Relaxed structures: MgF2

Films of MgF2 with (001) faces were cut to different thicknesses. Each has the bulk's composition, and bare surfaces. The in-plane lattice was held at the bulk's, and all atoms relaxed.

The (001) surface of MgF2 (P42/mnm), 4.6 Å film, relaxed in PBE (VASP):
9
Lattice="4.6841 0 0 0 4.6841 0 0 0 16.0841" pbc="T T F"
F 3.672 1.012 6.486
F 1.012 3.672 6.486
Mg 2.342 2.342 6.643
Mg 0 0 8.042
F 1.385 1.385 8.042
F 3.299 3.299 8.042
Mg 2.342 2.342 9.441
F 3.672 1.012 9.598
F 1.012 3.672 9.598

The (001) surface of MgF2 (P42/mnm), 6.2 Å film, relaxed in PBE (VASP):
12
Lattice="4.6841 0 0 0 4.6841 0 0 0 17.6262" pbc="T T F"
F 3.654 1.03 6.435
F 1.03 3.654 6.435
Mg 2.342 2.342 6.802
Mg 0 0 7.796
F 1.381 1.381 8.145
F 3.303 3.303 8.145
F 3.723 0.961 9.481
F 0.961 3.723 9.481
Mg 2.342 2.342 9.831
Mg 0 0 10.825
F 1.312 1.312 11.191
F 3.372 3.372 11.191

The (001) surface of MgF2 (P42/mnm), 7.7 Å film, relaxed in PBE (VASP):
15
Lattice="4.6841 0 0 0 4.6841 0 0 0 19.1682" pbc="T T F"
F 3.67 1.014 6.464
F 1.014 3.67 6.464
Mg 2.342 2.342 6.693
Mg 0 0 7.933
F 1.397 1.397 8.077
F 3.287 3.287 8.077
F 3.762 0.922 9.584
Mg 2.342 2.342 9.584
F 0.922 3.762 9.584
F 1.397 1.397 11.091
F 3.287 3.287 11.091
Mg 0 0 11.235
Mg 2.342 2.342 12.475
F 3.67 1.014 12.704
F 1.014 3.67 12.704
